Magnetic moments of FeCo3P4O16 (Pm)

The starting structure is Materials Project mp-771952.

Method
VASP relaxed the atoms and the lattice in PBE+U, with PBE PAW potentials (O, P, Fe_pv, Co), a 520 eV cutoff, Gaussian smearing of 0.05 eV, U = 5.3 eV on Fe d, U = 3.32 eV on Co d and 5×4×3 k-points along the computed cell's own vectors. r2SCAN was run once at that geometry, with no U, from the same starting spins. The spins are collinear and spin–orbit coupling is left out, so no moment has an orbital part. An atom's moment is the part within a sphere round it, so the atoms' moments needn't add up to the cell's. In a test, such moments on V to Ni lay typically 0.2 to 0.4 μB from measured ordered moments. In a test, a search of spin orders like the one below ended with antiparallel spins for three in four known antiferromagnets, and with parallel ones for seven in eight ferromagnets.

Computing times, on virtual CPUs of a shared server
Method | k-points | Work | Runs | Total CPU time
PBE+U (VASP) | 5×4×3 | 1 cell of 24 atoms, relaxed | 12 | 21 h
r2SCAN (VASP) | 5×4×3 | 1 cell of 24 atoms, fixed geometry | 1 | 7.9 h
A total includes any relaxation, mostly from another method's geometry, and further runs for band edges, spin states, other properties or references, whose cells and meshes can differ.

The PBE+U formation energy is against the pure elements, each relaxed by the same method but with no U on Fe or Co. It includes the fitted corrections of Wang et al. (2021) that the Materials Project uses: −0.687 eV for each O, −2.256 eV for each Fe and −1.638 eV for each Co. In a test on known compounds, such values lay typically 0.05 eV per atom from measured enthalpies, and over 0.18 in one case of ten. It doesn't show whether the crystal is stable against other compounds.

Structure
The crystal is monoclinic, Pm (No. 6), with a = 4.868 Å, b = 5.939 Å, c = 9.749 Å, β = 90.6°. These and the sites are of the conventional cell, and the computed one has 24 atoms.

Element | Site | Position | Spin moment in PBE+U (μB) | Spin moment in r2SCAN (μB)
O | 1a | 0.1513, 0, 0.5573 | 0.05 | 0.10
O | 2c | 0.2546, 0.2039, 0.3324 | −0.02 | 0.00
O | 1b | 0.2156, 1/2, 0.6252 | −0.17 | −0.21
O | 1b | 0.2887, 1/2, 0.1239 | 0.17 | −0.08
O | 2c | 0.2412, 0.2025, 0.8358 | 0.00 | 0.02
O | 1a | 0.3469, 0, 0.0631 | −0.14 | −0.04
O | 1b | 0.6397, 1/2, 0.9397 | −0.15 | −0.19
O | 2c | 0.7528, 0.2964, 0.1648 | 0.02 | −0.01
O | 1a | 0.7023, 0, 0.8802 | 0.08 | 0.12
O | 1a | 0.7929, 0, 0.3728 | −0.18 | 0.06
O | 2c | 0.7554, 0.2964, 0.6658 | 0.00 | 0.00
O | 1b | 0.8595, 1/2, 0.4389 | 0.12 | 0.02
P | 1a | 0.1052, 0, 0.4021 | 0.00 | 0.00
P | 1a | 0.3949, 0, 0.9068 | 0.00 | 0.01
P | 1b | 0.6000, 1/2, 0.0971 | 0.00 | 0.00
P | 1b | 0.9037, 1/2, 0.5954 | 0.01 | 0.00
Fe | 1a | 0.9512, 0, 0.7281 | 4.33 | 4.16
Co | 1b | 0.0437, 1/2, 0.2691 | 3.11 | 0.09
Co | 1b | 0.4578, 1/2, 0.7726 | −3.10 | −3.06
Co | 1a | 0.5385, 0, 0.2300 | −3.10 | −0.06

Results
Property | Method and value
Net spin moment of the 24-atom cell | PBE+U gives 1.00 μB, r2SCAN gives 1.00 μB
Formation energy | PBE+U gives −2.143 eV/atom
Volume | PBE+U gives 11.74 Å³ per atom

In PBE+U the state given has antiparallel spins that don't cancel, and a gap at the computed k-points. Its spins started with sizes of 5 μB on Fe and 0.6 μB on Co. The crystal was first relaxed from a start with parallel spins, and two other patterns of signs were then tried at that geometry. The lower lay 47 meV per atom of Co or Fe below the first state, so it was relaxed in its turn and is the one given. The first had parallel spins, with a net moment of 17.00 μB for this cell. An order that wasn't tried may lie lower. The relaxation kept the symmetry of the atoms and their starting spins. Any distortions of under 0.02 Å were then averaged out. r2SCAN reached another spin state than PBE+U did.